Computed properties of MgCu5O6 (P3m1)

MgCu5O6 was derived from MgZn5O6 (P3m1; itself made from ZnO by substitution) by replacing Zn by Cu.

Method
The geometry is from PBE (420 eV cutoff) under symmetry constraints. Values from the machine-learned potential MACE-MPA-0 follow a separate relaxation.

Computing times, on virtual CPUs of a shared Intel Xeon (Granite Rapids) server
Method | k-points | One run
PBE | 11×11×2 | 84 s on 4 CPUs
MACE-MPA-0 | n/a | under 1 s on 1 CPU
One run is the wall time to compute the 12-atom cell from scratch, at fixed geometry with those k-points, plus any analysis of its bands, orbitals and charges, which differs between methods.

The density of states is a broadened average over interpolated bands, and can be 20% or more from the value at the Fermi level itself. PBE often misses the gap of magnetic compounds like this one. The spins were started parallel, and another order may lie lower.

Properties
Property | PBE | MACE-MPA-0
Formation energy (eV/atom) | −0.758 | −0.922
Spin moment per atom (μB) | 0.14 | n/a
Volume per atom (Å³) | 11.74 | 11.70
Bulk modulus (GPa) | n/a | 129
Density of states within 0.4 eV of E_F (states/eV per atom) | 0.95 | n/a

It has no band gap in PBE, and the states at the Fermi level are mainly Cu d and O p.

Stability
At 0 K, MACE-MPA-0 finds no imaginary vibration in a supercell of 48 atoms.

Structure
The crystal is trigonal (P3m1). Its primitive cell in extended XYZ format, in Å:
12
Lattice="1.6 -2.7712 0 1.6 2.7712 0 0 0 15.8853" pbc="T T T"
O 0 0 4.62
O 1.6 0.924 1.981
O 0 0 9.954
O 1.6 0.924 7.33
O 0 0 15.212
O 1.6 0.924 12.581
Mg 0 0 7.932
Cu 0 0 2.678
Cu 1.6 0.924 0.034
Cu 1.6 0.924 5.329
Cu 0 0 13.263
Cu 1.6 0.924 10.593